B6N5P (P-6m2)

The starting structure is that of BN (P6_3/mmc), with 1/6 of the N replaced by P in one ordered arrangement.

Method
We optimised the atoms and lattice with plane-wave PBE+D3(BJ) in Quantum ESPRESSO, keeping the symmetry. We then ran the hybrid HSE06@PBE (GPAW) on the result. For comparison we relaxed it with the machine-learned potential PET-OMat-S+D3(BJ).

Computing times, on virtual CPUs of a shared server
Method | k-points | One run
PBE+D3(BJ) (Quantum ESPRESSO) | 10×10×1 | 2.3 min on 1 CPU
r2SCAN+D3(BJ) (VASP) | 10×10×1 | not given
HSE06@PBE (GPAW) | 6×6×1 | not given
PET-OMat-S+D3(BJ) | n/a | under 1 s on 1 CPU
One run is the wall time to compute the 12-atom cell from scratch, at fixed geometry with those k-points, plus any analysis of its bands, orbitals and charges, which differs between methods.

A machine-learned potential finds that this structure, once disturbed, distorts and gains at least 493 meV per atom. The formation energy's elemental references include orthorhombic P.

Properties
Property | PBE+D3(BJ) | HSE06@PBE | PET-OMat-S+D3(BJ)
Band gap (eV) | 0.50 | 0.68 | n/a
Formation energy (eV/atom) | −0.523 | n/a | −0.553
Volume per atom (Å³) | 10.16 | n/a | 10.24
Harmonic-mean electron mass (m_e) | 0.107 | n/a | n/a

In PBE+D3(BJ) the gap is direct; the valence edge is mainly B p; the conduction edge is mainly P p.

Stability
At 0 K, PET-OMat-S+D3(BJ) finds it unstable, with imaginary vibration at the zone centre (down to 580i cm⁻¹).

Structure
{"space_group": "P-6m2 (No. 187)", "abc_angstrom": [2.651, 2.651, 20.02], "angles": [90, 90, 120], "sites": [["B", "2i", 0.6667, 0.3333, 0.1686], ["B", "2i", 0.6667, 0.3333, 0.3366], ["B", "1e", 0.6667, 0.3333, 0], ["B", "1f", 0.6667, 0.3333, 0.5], ["N", "2h", 0.3333, 0.6667, 0.3364], ["N", "2g", 0, 0, 0.1686], ["N", "1c", 0.3333, 0.6667, 0], ["P", "1b", 0, 0, 0.5]]}